Relaxed structures: HfTa2Nb4N7

In HfTa2Nb4N7, every Nb atom was replaced by V or W. Each began in the structure of HfTa2Nb4N7, and the atoms and the lattice relaxed within its symmetry.

HfTa2Nb4N7 (C2/m), relaxed in r2SCAN (VASP):
{"group": "C2/m", "cell": {"a": 10.366, "b": 3.099, "c": 9.659, "beta": 93.52}, "sites": [["Hf", "2a", 0, 0, 0], ["N", "2d", 0, 0.5, 0.5], ["N", "4i", 0.0709, 0, 0.7898], ["N", "4i", 0.14, 0.5, 0.06], ["N", "4i", 0.2283, 0, 0.381], ["Nb", "4i", 0.0886, 0.5, 0.285], ["Nb", "4i", 0.23, 0.5, 0.8458], ["Ta", "4i", 0.127, 0, 0.5819]]}

HfTa2V4N7 (C2/m), relaxed in r2SCAN (VASP):
{"group": "C2/m", "cell": {"a": 9.939, "b": 3.008, "c": 9.319, "beta": 95.59}, "sites": [["Hf", "2a", 0, 0, 0], ["N", "2d", 0, 0.5, 0.5], ["N", "4i", 0.0635, 0, 0.7854], ["N", "4i", 0.151, 0.5, 0.0682], ["N", "4i", 0.2119, 0, 0.3646], ["Ta", "4i", 0.139, 0, 0.593], ["V", "4i", 0.0981, 0.5, 0.276], ["V", "4i", 0.2249, 0.5, 0.8456]]}

HfTa2W4N7 (C2/m), unstable to distortion according to a learned potential, relaxed in r2SCAN (VASP):
{"group": "C2/m", "cell": {"a": 10.281, "b": 2.955, "c": 10.063, "beta": 99.45}, "sites": [["Hf", "2a", 0, 0, 0], ["N", "2d", 0, 0.5, 0.5], ["N", "4i", 0.048, 0, 0.7922], ["N", "4i", 0.1521, 0.5, 0.0621], ["N", "4i", 0.1985, 0, 0.4031], ["Ta", "4i", 0.1394, 0, 0.5985], ["W", "4i", 0.1139, 0.5, 0.2699], ["W", "4i", 0.2097, 0.5, 0.8484]]}

HfTa2W4N7 (C2/m), held on the lattice of HfTa2Nb4N7, relaxed in PBE (VASP):
{"group": "C2/m", "cell": {"a": 10.312, "b": 3.106, "c": 9.617, "beta": 95.43}, "sites": [["Hf", "2a", 0, 0, 0], ["N", "2d", 0, 0.5, 0.5], ["N", "4i", 0.0512, 0, 0.7892], ["N", "4i", 0.1511, 0.5, 0.0616], ["N", "4i", 0.201, 0, 0.3982], ["Ta", "4i", 0.1424, 0, 0.6018], ["W", "4i", 0.1099, 0.5, 0.2773], ["W", "4i", 0.2136, 0.5, 0.8537]]}

HfTa2W4N7 (C2/m), held on the lattice of HfTa2Nb4N7, relaxed in r2SCAN (VASP):
{"group": "C2/m", "cell": {"a": 10.363, "b": 3.1, "c": 9.661, "beta": 93.54}, "sites": [["Hf", "2a", 0, 0, 0], ["N", "2d", 0, 0.5, 0.5], ["N", "4i", 0.0489, 0, 0.7889], ["N", "4i", 0.1492, 0.5, 0.0619], ["N", "4i", 0.2011, 0, 0.3992], ["Ta", "4i", 0.1427, 0, 0.6033], ["W", "4i", 0.1158, 0.5, 0.2791], ["W", "4i", 0.2139, 0.5, 0.8535]]}
